Relaxed structures: NbWMo2Se8

One point defect at a time was put into NbWMo2Se8: Mo vacancy (site 1 of 2); Mo vacancy (site 2 of 2). The perfect cell has 24 atoms. Its lattice was held, and the atoms relaxed.

NbWMo2Se8 (Pmm2), relaxed in r2SCAN+D3(BJ) (VASP):
{"group": "Pmm2", "cell": {"a": 3.341, "b": 12.901, "c": 5.79}, "sites": [["Mo", "1a", 0, 0, 0.6665], ["Mo", "1c", 0.5, 0, 0.1667], ["Nb", "1d", 0.5, 0.5, 0.8229], ["Se", "2g", 0, 0.1274, 0.3332], ["Se", "2g", 0, 0.3673, 0.6635], ["Se", "2h", 0.5, 0.1273, 0.8333], ["Se", "2h", 0.5, 0.3733, 0.17], ["W", "1b", 0, 0.5, 0.3438]]}

NbWMo2Se8 (Pmm2), relaxed in rev-vdW-DF2 (VASP):
{"group": "Pmm2", "cell": {"a": 3.342, "b": 12.902, "c": 5.789}, "sites": [["Mo", "1a", 0, 0, 0.6664], ["Mo", "1c", 0.5, 0, 0.1666], ["Nb", "1d", 0.5, 0.5, 0.8242], ["Se", "2g", 0, 0.1289, 0.3332], ["Se", "2g", 0, 0.3659, 0.6638], ["Se", "2h", 0.5, 0.1288, 0.8333], ["Se", "2h", 0.5, 0.3714, 0.1698], ["W", "1b", 0, 0.5, 0.3425]]}

A neutral Mo vacancy (site 1 of 2) in NbWMo2Se8 (Pmm2), 24-atom cell, relaxed in r2SCAN+D3(BJ) (VASP):
{"group": "Amm2", "cell": {"a": 12.901, "b": 6.683, "c": 11.58}, "sites": [["Mo", "2a", 0, 0, 0.8345], ["Mo", "4d", 0, 0.2458, 0.0803], ["Nb", "4e", 0.5, 0.2403, 0.9138], ["Se", "4c", 0.1259, 0, 0.6651], ["Se", "4c", 0.1259, 0, 0.1634], ["Se", "4c", 0.3637, 0, 0.8335], ["Se", "4c", 0.371, 0, 0.333], ["Se", "8f", 0.1254, 0.2488, 0.9154], ["Se", "8f", 0.3729, 0.2474, 0.5869], ["W", "2b", 0.5, 0, 0.1684], ["W", "2b", 0.5, 0, 0.6763]]}

A neutral Mo vacancy (site 1 of 2) in NbWMo2Se8 (Pmm2), 24-atom cell, relaxed in rev-vdW-DF2 (VASP):
{"group": "Amm2", "cell": {"a": 12.902, "b": 6.683, "c": 11.579}, "sites": [["Mo", "2a", 0, 0, 0.8317], ["Mo", "4d", 0, 0.2495, 0.0813], ["Nb", "4e", 0.5, 0.244, 0.9143], ["Se", "4c", 0.1264, 0, 0.1652], ["Se", "4c", 0.1288, 0, 0.6647], ["Se", "4c", 0.3634, 0, 0.8337], ["Se", "4c", 0.3683, 0, 0.3335], ["Se", "8f", 0.1259, 0.2482, 0.4141], ["Se", "8f", 0.3712, 0.2484, 0.587], ["W", "2b", 0.5, 0, 0.1703], ["W", "2b", 0.5, 0, 0.6752]]}

A neutral Mo vacancy (site 2 of 2) in NbWMo2Se8 (Pmm2), 24-atom cell, relaxed in r2SCAN+D3(BJ) (VASP):
{"group": "Amm2", "cell": {"a": 12.901, "b": 6.683, "c": 11.58}, "sites": [["Mo", "2a", 0, 0, 0.8381], ["Mo", "4d", 0, 0.246, 0.0837], ["Nb", "2b", 0.5, 0, 0.1605], ["Nb", "2b", 0.5, 0, 0.6596], ["Se", "4c", 0.1255, 0, 0.1673], ["Se", "4c", 0.126, 0, 0.6687], ["Se", "4c", 0.3731, 0, 0.3332], ["Se", "4c", 0.3734, 0, 0.8333], ["Se", "8f", 0.1258, 0.2482, 0.9192], ["Se", "8f", 0.3673, 0.25, 0.5799], ["W", "4e", 0.5, 0.2496, 0.4197]]}

A neutral Mo vacancy (site 2 of 2) in NbWMo2Se8 (Pmm2), 24-atom cell, relaxed in rev-vdW-DF2 (VASP):
{"group": "Amm2", "cell": {"a": 12.902, "b": 6.683, "c": 11.579}, "sites": [["Mo", "2a", 0, 0, 0.8347], ["Mo", "4d", 0, 0.2495, 0.5848], ["Nb", "2b", 0.5, 0, 0.1618], ["Nb", "2b", 0.5, 0, 0.661], ["Se", "4c", 0.1259, 0, 0.1688], ["Se", "4c", 0.1291, 0, 0.6682], ["Se", "4c", 0.3711, 0, 0.3336], ["Se", "4c", 0.3712, 0, 0.8335], ["Se", "8f", 0.1262, 0.2488, 0.4178], ["Se", "8f", 0.366, 0.25, 0.5805], ["W", "4e", 0.5, 0.2496, 0.4191]]}
